HgAlGaSe2 (C2/m)

HgAlGaSe2 was modelled from HgGa2Se2 (C2/m) by replacing 50% of the Ga by Al in an ordered pattern.

Method
Our DFT code relaxed the cell in PBEsol, with our DFT code's soft PAW datasets, plane waves to 420 eV, Gaussian smearing of 0.02 eV. That geometry also served for G0W0@PBEsol (VASP). A copy was also relaxed with the machine-learned potential SevenNet-0.

Computing times, on virtual CPUs of a shared AMD EPYC server
Method | k-points | One run
PBEsol (our DFT code) | 6×4×6 | 73 s on 1 CPU
r2SCAN (our DFT code) | 6×4×6 | 52 s on 1 CPU
mTASK (VASP) | 6×4×6 | not given
HSE06 (our DFT code) | 4×2×4 | 1.8 min on 2 CPUs
DD-RSH-CAM (our DFT code) | 4×2×4 | 75 s on 2 CPUs
G0W0@PBEsol (VASP) | 4×2×4 | not given
evGW@r2SCAN (VASP) | 3×2×3 | not given
SevenNet-0 | n/a | under 1 s on 1 CPU
One run is the wall time to compute the 10-atom cell from scratch, at fixed geometry with those k-points, plus any analysis of its bands, orbitals and charges, which differs between methods. One run of DD-RSH-CAM (our DFT code) leaves out the run for its permittivity.

The G0W0@PBEsol gap is rough, as its basis and k-mesh aren't fully converged. Spin-orbit coupling is left out of the properties listed below, though the crystal holds Hg.

Structure
The crystal is monoclinic (C2/m). Its primitive cell in POSCAR format:
HgAlGaSe2
1.0
0 3.7277 0
-6.453 0 -0.0432
0.9981 -1.8638 11.0308
Ga Al Se Hg
2 2 4 2
Direct
0.1978 0.7393 0.3956
0.8022 0.2607 0.6044
0.6894 0.2256 0.3789
0.3106 0.7744 0.6211
0.3607 0.1241 0.7213
0.8588 0.6147 0.7176
0.1412 0.3853 0.2824
0.6393 0.8759 0.2787
0 0 0
0.5 0.5 0

Stability
At 0 K, PBEsol finds a vibration that is very soft or unstable. Its PBEsol energy of mixing from HgGa2Se2 and HgAl2Se2 in the C2/m structure is −13 meV/atom.

Properties
Property | PBEsol | G0W0@PBEsol | SevenNet-0
Band gap (eV) | 1.14 | 1.87 | n/a
Formation energy (eV/atom) | −0.445 | n/a | −0.538
Volume per atom (Å³) | 26.52 | n/a | 31.44
Harmonic-mean hole mass (m_e) | 0.32 | n/a | n/a

In PBEsol the gap is indirect; the valence edge is mainly Se p. evGW@r2SCAN tends to overestimate gaps. The self-consistent evGW@r2SCAN in the program VASP gives a band gap of 2.18 eV. mTASK in the program VASP disagrees on the band gap, giving 2.57 eV. r2SCAN in our DFT code disagrees on the harmonic-mean hole mass, giving 0.52 m_e.